Relaxed structures: HfCoAl2

Films of HfCoAl2 with (001) faces were cut to different thicknesses. Each has the bulk's composition, and bare surfaces. Indices refer to the conventional cell of the ordered crystal (Cmcm). The in-plane lattice was held at the bulk's, and all atoms relaxed.

HfCoAl2 (Cmcm), relaxed in PBEsol:
{"group": "Cmcm", "cell": {"a": 3.944, "b": 9.281, "c": 6.605}, "sites": [["Al", "8f", 0, 0.3549, 0.5516], ["Co", "4c", 0, 0.2107, 0.25], ["Hf", "4c", 0, 0.0685, 0.75]]}

The (001) surface of HfCoAl2 (Cmcm), 6.6 Å film, relaxed in r2SCAN:
8
Lattice="5.0655 -0.0018 0 -1.5508 3.6495 0 0 0 18.9223" pbc="T T F"
Al 3.055 1.298 6.57
Co 1.654 2.857 7.685
Hf 0.548 0.233 7.864
Al 3.033 1.289 9.157
Al 0.482 2.359 9.765
Hf 2.967 3.415 11.058
Co 1.861 0.791 11.237
Al 0.46 2.35 12.352

The (001) surface of HfCoAl2 (Cmcm), 6.6 Å film, relaxed in PBEsol:
8
Lattice="5.0421 0.0001 0 -1.5422 3.6294 0 0 0 18.9223" pbc="T T F"
Al 3.057 1.299 6.552
Co 1.606 2.825 7.671
Hf 0.539 0.229 7.852
Al 3.023 1.285 9.153
Al 0.477 2.345 9.769
Hf 2.961 3.401 11.071
Co 1.894 0.805 11.251
Al 0.443 2.331 12.371

The (001) surface of HfCoAl2 (Cmcm), 9.9 Å film, relaxed in r2SCAN:
12
Lattice="5.0655 -0.0018 0 -1.5508 3.6495 0 0 0 22.2243" pbc="T T F"
Al 3.109 1.321 6.582
Co 1.65 2.856 7.678
Hf 0.59 0.251 7.898
Al 3.034 1.289 9.151
Al 0.482 2.359 9.796
Co 1.772 0.753 11.112
Hf 2.942 3.404 11.112
Al 0.482 2.359 12.428
Al 3.034 1.289 13.073
Hf 0.59 0.251 14.326
Co 1.65 2.856 14.546
Al 3.109 1.321 15.642

The (001) surface of HfCoAl2 (Cmcm), 9.9 Å film, relaxed in PBEsol:
12
Lattice="5.0421 0.0001 0 -1.5422 3.6294 0 0 0 22.2243" pbc="T T F"
Al 3.12 1.326 6.571
Co 1.621 2.831 7.675
Hf 0.589 0.25 7.893
Al 3.023 1.285 9.148
Al 0.47 2.342 9.794
Co 1.773 0.754 11.112
Hf 2.928 3.387 11.112
Al 0.47 2.342 12.431
Al 3.023 1.285 13.076
Hf 0.589 0.25 14.332
Co 1.621 2.831 14.549
Al 3.12 1.326 15.653

The (001) surface of HfCoAl2 (Cmcm), 13.2 Å film, relaxed in r2SCAN:
16
Lattice="5.0655 -0.0018 0 -1.5508 3.6495 0 0 0 25.5264" pbc="T T F"
Al 3.13 1.33 6.575
Co 1.664 2.861 7.669
Hf 0.611 0.26 7.894
Al 3.056 1.298 9.149
Al 0.496 2.365 9.8
Co 1.796 0.763 11.095
Hf 2.941 3.404 11.148
Al 0.487 2.361 12.422
Al 3.027 1.286 13.105
Hf 0.574 0.244 14.378
Co 1.719 2.885 14.432
Al 3.019 1.283 15.727
Al 0.459 2.349 16.378
Hf 2.904 3.388 17.632
Co 1.851 0.787 17.858
Al 0.385 2.318 18.951

The (001) surface of HfCoAl2 (Cmcm), 13.2 Å film, relaxed in PBEsol:
16
Lattice="5.0421 0.0001 0 -1.5422 3.6294 0 0 0 25.5264" pbc="T T F"
Al 3.147 1.337 6.566
Co 1.643 2.84 7.666
Hf 0.616 0.262 7.888
Al 3.051 1.296 9.146
Al 0.487 2.349 9.797
Co 1.8 0.765 11.094
Hf 2.929 3.387 11.148
Al 0.477 2.345 12.423
Al 3.023 1.284 13.103
Hf 0.571 0.242 14.379
Co 1.7 2.865 14.432
Al 3.013 1.28 15.73
Al 0.449 2.333 16.381
Hf 2.884 3.368 17.638
Co 1.857 0.789 17.86
Al 0.353 2.292 18.961

The (001) surface of HfCoAl2 (Cmcm), 16.5 Å film, relaxed in r2SCAN:
20
Lattice="5.0655 -0.0018 0 -1.5508 3.6495 0 0 0 28.8285" pbc="T T F"
Al 3.125 1.328 6.576
Co 1.648 2.855 7.666
Hf 0.603 0.256 7.891
Al 3.044 1.293 9.149
Al 0.486 2.361 9.8
Co 1.783 0.758 11.092
Hf 2.931 3.4 11.152
Al 0.47 2.354 12.425
Al 3.018 1.282 13.108
Hf 0.576 0.245 14.414
Co 1.71 2.881 14.414
Al 3.018 1.282 15.721
Al 0.47 2.354 16.403
Co 1.783 0.758 17.737
Hf 2.931 3.4 17.676
Al 0.486 2.361 19.028
Al 3.044 1.293 19.679
Hf 0.603 0.256 20.937
Co 1.648 2.855 21.162
Al 3.125 1.328 22.252

The (001) surface of HfCoAl2 (Cmcm), 16.5 Å film, relaxed in PBEsol:
20
Lattice="5.0421 0.0001 0 -1.5422 3.6294 0 0 0 28.8285" pbc="T T F"
Al 3.137 1.333 6.566
Co 1.625 2.833 7.664
Hf 0.604 0.257 7.886
Al 3.035 1.29 9.146
Al 0.473 2.343 9.797
Co 1.785 0.758 11.092
Hf 2.915 3.381 11.152
Al 0.456 2.336 12.427
Al 3.013 1.28 13.106
Hf 0.575 0.244 14.414
Co 1.687 2.859 14.414
Al 3.013 1.28 15.723
Al 0.456 2.336 16.402
Co 1.785 0.758 17.737
Hf 2.915 3.381 17.676
Al 0.473 2.343 19.032
Al 3.035 1.29 19.682
Hf 0.604 0.257 20.943
Co 1.625 2.833 21.164
Al 3.137 1.333 22.262
